Relaxed structures: Si2N2O

Superlattices of Si2N2O and Ge2N2O were built with (001) interfaces. Each has n planes of Si and then n of Ge, and n was varied. Each stands free: its atoms and lattice relaxed, so the two kinds of layer share one in-plane lattice. The two pure crystals are given unstrained, in the same structure.

SiGeN2O (Cm), 1 + 1 superlattice, relaxed in PBE (GPAW):
{"group": "Cm", "cell": {"a": 5.688, "b": 9.201, "c": 5.048, "beta": 90.52}, "sites": [["Ge", "4b", 0.1489, 0.1777, 0.2753], ["N", "4b", 0.1112, 0.2269, 0.63], ["N", "4b", 0.3601, 0.3001, 0.1096], ["O", "2a", 0.267, 0, 0.2211], ["O", "2a", 0.3062, 0.5, 0.6937], ["Si", "4b", 0.3432, 0.3266, 0.7704]]}

SiGeN2O (Cm), 2 + 2 superlattice, relaxed in PBE (GPAW):
{"group": "Cm", "cell": {"a": 5.673, "b": 9.18, "c": 10.092, "beta": 90.09}, "sites": [["Ge", "4b", 0.1566, 0.1739, 0.6205], ["Ge", "4b", 0.3409, 0.3225, 0.3577], ["N", "4b", 0.1247, 0.2215, 0.9396], ["N", "4b", 0.1305, 0.1973, 0.4391], ["N", "4b", 0.3647, 0.3029, 0.6988], ["N", "4b", 0.3835, 0.274, 0.1806], ["O", "2a", 0.1958, 0, 0.1325], ["O", "2a", 0.2205, 0.5, 0.3853], ["O", "2a", 0.2741, 0, 0.6651], ["O", "2a", 0.3025, 0.5, 0.9071], ["Si", "4b", 0.152, 0.1763, 0.1069], ["Si", "4b", 0.3507, 0.327, 0.8691]]}
